Relaxed structures: BaScB2O6

In BaScB2O6, every Sc atom was replaced by Y, Er, Yb or Lu. Each began in the structure of BaScB2O6, and the atoms and the lattice relaxed within its symmetry.

BaYB2O6 (R-3), relaxed in OFR2 (VASP):
{"group": "R-3", "cell": {"a": 5.253, "c": 17.672}, "sites": [["B", "6c", 0, 0, 0.2425], ["Ba", "3a", 0, 0, 0], ["O", "18f", 0.0456, 0.6046, 0.9102], ["Y", "3b", 0, 0, 0.5]]}

BaErB2O6 (R-3), spin-polarized, relaxed in r2SCAN (our DFT code):
{"group": "R-3", "cell": {"a": 5.208, "c": 17.489}, "sites": [["B", "6c", 0, 0, 0.2381], ["Ba", "3a", 0, 0, 0], ["Er", "3b", 0, 0, 0.5], ["O", "18f", 0.0422, 0.5969, 0.9066]]}

BaErB2O6 (R-3), spin-polarized, relaxed in OFR2 (VASP):
{"group": "R-3", "cell": {"a": 5.207, "c": 17.379}, "sites": [["B", "6c", 0, 0, 0.2389], ["Ba", "3a", 0, 0, 0], ["Er", "3b", 0, 0, 0.5], ["O", "18f", 0.0416, 0.6025, 0.9076]]}

BaYbB2O6 (R-3), relaxed in r2SCAN (our DFT code):
{"group": "R-3", "cell": {"a": 5.209, "c": 17.793}, "sites": [["B", "6c", 0, 0, 0.2398], ["Ba", "3a", 0, 0, 0], ["O", "18f", 0.0446, 0.6012, 0.908], ["Yb", "3b", 0, 0, 0.5]]}

BaYbB2O6 (R-3), relaxed in OFR2 (VASP):
{"group": "R-3", "cell": {"a": 5.232, "c": 17.312}, "sites": [["B", "6c", 0, 0, 0.242], ["Ba", "3a", 0, 0, 0], ["O", "18f", 0.0403, 0.5894, 0.9099], ["Yb", "3b", 0, 0, 0.5]]}

BaLuB2O6 (R-3), relaxed in r2SCAN (our DFT code):
{"group": "R-3", "cell": {"a": 5.239, "c": 17.498}, "sites": [["B", "6c", 0, 0, 0.2408], ["Ba", "3a", 0, 0, 0], ["Lu", "3b", 0, 0, 0.5], ["O", "18f", 0.0428, 0.589, 0.9088]]}

BaLuB2O6 (R-3), relaxed in OFR2 (VASP):
{"group": "R-3", "cell": {"a": 5.216, "c": 17.388}, "sites": [["B", "6c", 0, 0, 0.2408], ["Ba", "3a", 0, 0, 0], ["Lu", "3b", 0, 0, 0.5], ["O", "18f", 0.0414, 0.4442, 0.9089]]}

BaYB2O6 (R-3), held on the lattice of BaScB2O6, relaxed in PBEsol (our DFT code):
{"group": "R-3", "cell": {"a": 5.164, "c": 16.746}, "sites": [["B", "6c", 0, 0, 0.2452], ["Ba", "3a", 0, 0, 0], ["O", "18f", 0.0446, 0.4397, 0.9127], ["Y", "3b", 0, 0, 0.5]]}

BaYB2O6 (R-3), held on the lattice of BaScB2O6, relaxed in r2SCAN (our DFT code):
{"group": "R-3", "cell": {"a": 5.188, "c": 16.845}, "sites": [["B", "6c", 0, 0, 0.2456], ["Ba", "3a", 0, 0, 0], ["O", "18f", 0.0447, 0.4472, 0.913], ["Y", "3b", 0, 0, 0.5]]}

BaYB2O6 (R-3), held on the lattice of BaScB2O6, relaxed in OFR2 (VASP):
{"group": "R-3", "cell": {"a": 5.176, "c": 16.672}, "sites": [["B", "6c", 0, 0, 0.2457], ["Ba", "3a", 0, 0, 0], ["O", "18f", 0.043, 0.4411, 0.9132], ["Y", "3b", 0, 0, 0.5]]}
